Ag2H6N2IBr (Pm)

Ag2H6N2IBr was derived from AgH3NBr (P21/m) by replacing 50% of the Br by I in an ordered pattern.

The geometry is from r2SCAN (our DFT code, 500 eV cutoff) under symmetry constraints. Single-point runs followed with the hybrid HSE06 (VASP). Values from PBEsol (our DFT code) follow a separate relaxation.

Computing times, on virtual CPUs of a shared AMD EPYC server
Method | k-points | One run
r2SCAN (our DFT code) | 7×5×4 | 1.7 min on 1 CPU
PBEsol (our DFT code) | 7×5×4 | 73 s on 1 CPU
r2SCAN+D3(BJ) (our DFT code) | 7×5×4 | 57 s on 1 CPU
TM (VASP) | 7×5×4 | not given
Hartree-Fock (VASP) | 4×3×2 | not given
HSE06 (VASP) | 4×3×2 | not given
One run is the wall time to compute the 12-atom cell from scratch, at fixed geometry with those k-points, plus any analysis of its bands, orbitals and charges, which differs between methods.

Spin-orbit coupling is left out of the properties listed below, though the crystal holds I. The formation energy's elemental references include the Br2 molecule and the I2 molecule.

Property | r2SCAN | HSE06 | PBEsol
Band gap (eV) | 2.58 | 3.31 | 2.21
Formation energy (eV/atom) | −0.420 | n/a | −0.419
Volume per atom (Å³) | 15.32 | n/a | 14.85
Mean static permittivity | 7.1 | n/a | 7.1

In r2SCAN the gap is indirect; the valence edge is mainly I p and Ag d. Hartree-Fock typically makes a semiconductor's gap 5.9 eV too wide. Hartree-Fock in the program VASP disagrees on the band gap, giving 9.79 eV.

At 0 K, r2SCAN finds no imaginary vibration at the zone centre. Its r2SCAN energy of mixing from AgH3NBr and AgH3NI in the P21/m structure is +3 meV/atom.

data_Ag2H6N2IBr
_symmetry_space_group_name_H-M 'Pm'
_symmetry_Int_Tables_number 6
_cell_length_a 4.407
_cell_length_b 6.039
_cell_length_c 6.964
_cell_angle_alpha 90
_cell_angle_beta 97.27
_cell_angle_gamma 90
loop_
_atom_site_label
_atom_site_fract_x
_atom_site_fract_y
_atom_site_fract_z
H1 0.1145 0 0.4222
H2 0.8639 0.5 0.5853
H3 0.1694 0.3645 0.6816
H4 0.8192 0.1358 0.3112
N1 0.9541 0 0.3035
N2 0.0372 0.5 0.6968
I1 0.5462 0 0.7635
Br1 0.488 0.5 0.2327
Ag1 0.1546 0 0.0297
Ag2 0.8642 0.5 0.9807